Crystal record: Ti2CoCuSb2 (R3m)

The starting structure is that of NiMnSb (F-43m), with Mn replaced by Ti and Ni replaced by equal parts of Co and Cu in one ordered arrangement.

We optimised the atoms and lattice with plane-wave PBEsol, keeping the symmetry. We then ran r2SCAN on the result. For comparison we relaxed it with the machine-learned potential MACE-MPA-0.

Computing times, on virtual CPUs of a shared Intel Xeon (Granite Rapids) server
Method | k-points | One run
PBEsol | 10×10×10 | 97 s on 2 CPUs
r2SCAN | 10×10×10 | 3.6 min on 1 CPU
MACE-MPA-0 | n/a | under 1 s on 1 CPU
One run is the wall time to compute the 6-atom cell from scratch, at fixed geometry with those k-points, plus any analysis of its bands, orbitals and charges, which differs between methods.

The density of states is a broadened average over interpolated bands, and can be 20% or more from the value at the Fermi level itself. The orbitals' densities at the program's own Fermi level add up to more than the PBEsol density of states. Two such values in three are over 10% too low, and some by half. The properties listed below are for a state with no moment on Co.

The crystal is trigonal (R3m). Its primitive cell in fractional coordinates:
a, b, c = 4.179, 4.179, 7.219 Å; α, β, γ = 106.82°, 106.82°, 60°
Ti 0.6206 0.6206 0.8618
Ti 0.1282 0.1282 0.3845
Co 0.5005 0.5005 0.5014
Cu 0.0005 0.0005 0.0014
Sb 0.8733 0.8733 0.62
Sb 0.377 0.377 0.131

At 0 K, MACE-MPA-0 finds no imaginary vibration in a supercell of 24 atoms.

Property | PBEsol | MACE-MPA-0 | r2SCAN
Formation energy (eV/atom) | −0.364 | −0.411 | n/a
Volume per atom (Å³) | 17.15 | 17.54 | n/a
Bulk modulus (GPa) | 131 | 121 | n/a
Density of states at E_F (states/eV per atom) | 0.89 | n/a | 0.77
Shear modulus (GPa) | 57 | 56 | n/a

It has no band gap in PBEsol, and the states at the Fermi level are mainly Ti d.